Yb6O6Se2S (P-31m)

This crystal was modelled from Yb2O2Se (P-3m1) by replacing 33.3% of the Se by S in an ordered pattern.

The geometry is from HSE06 (VASP, 520 eV cutoff) under symmetry constraints. Values from r2SCAN (VASP) follow a separate relaxation.

Computing times, on virtual CPUs of a shared Intel Xeon server
Method | k-points | One run
HSE06 (VASP) | 2×2×2 | 6.2 min on 4 CPUs
r2SCAN (VASP) | 4×4×4 | 4.1 min on 1 CPU
LAK (VASP) | 4×4×4 | 3.7 min on 2 CPUs
M11 (VASP) | 3×3×2 | 5.8 min on 16 CPUs
One run is the wall time to compute the 15-atom cell from scratch, at fixed geometry with those k-points, plus any analysis of its bands, orbitals and charges, which differs between methods. Semilocal runs correct the energies, forces and stresses of HSE06 (VASP) for a coarse k-mesh, and a single run's time leaves them out.

The formation energy's elemental references include the S8 molecule. Optical values are for the mean permittivity over polarisations, from direct transitions, broadened by 0.1 eV or more, and lack excitons, local fields and phonons. They have a k-mesh of their own (6×6×6), which can leave them a few per cent off. For HSE06 they come from its own bands, often on a coarser mesh. The onset of absorption is not the band gap. In tests on known crystals, it was typically 23% too low in PBEsol and 8% too low in r2SCAN, but 9% too high with the hybrid HSE06. HSE06: The 4f electrons are frozen in the core as in Yb3+, so there are no 4f levels or moments. r2SCAN: The 4f electrons are frozen in the core as in Yb3+, so there are no 4f levels or moments. HSE06 (VASP): The Yb_3 pseudopotential probably shares the error of its neighbour Lu_3, which makes bonds to O and F up to about 1% shorter than in all-electron runs with the same functional, and volumes up to 4% smaller. r2SCAN (VASP): The Yb_3 pseudopotential probably shares the error of its neighbour Lu_3, which makes bonds to O and F up to about 1% shorter than in all-electron runs with the same functional, and volumes up to 4% smaller. The HSE06 k-mesh is coarse, which can put its gap about 0.1 eV off.

{"space_group": "P-31m (No. 162)", "abc_angstrom": [6.442, 6.442, 6.601], "angles": [90, 90, 120], "sites": [["O", "6k", 0, 0.3332, 0.3736], ["S", "1a", 0, 0, 0], ["Se", "2c", 0.3333, 0.6667, 0], ["Yb", "6k", 0, 0.6692, 0.2902]]}

At 0 K, PBEsol in the program VASP finds no imaginary vibration at the zone centre, though the machine-learned potential MACE-MPA-0 finds it unstable, with imaginary vibration at the zone centre (down to 126i cm⁻¹). Its HSE06 energy of mixing from Yb2O2Se and Yb2O2S in the P-3m1 structure is +5 meV/atom.

Property | HSE06 | r2SCAN
Band gap (eV) | 3.32 | 2.75
Formation energy (eV/atom) | n/a | −3.569
Volume per atom (Å³) | 15.81 | 15.89
Onset of strong absorption (10 per μm), in eV | 5.30 | 4.67

In HSE06 the valence edge is mainly Se p and S p. In ABINIT, PBEsol gives a band gap of 0.00 eV (while in VASP it gives 2.20 eV). M11 typically makes a semiconductor's gap 4.2 eV too wide. The hybrid M11 in the program VASP disagrees on the band gap, giving 7.79 eV. All-electron LDA (VWN)+SOC in the program FLEUR disagrees on the band gap, giving 0.00 eV.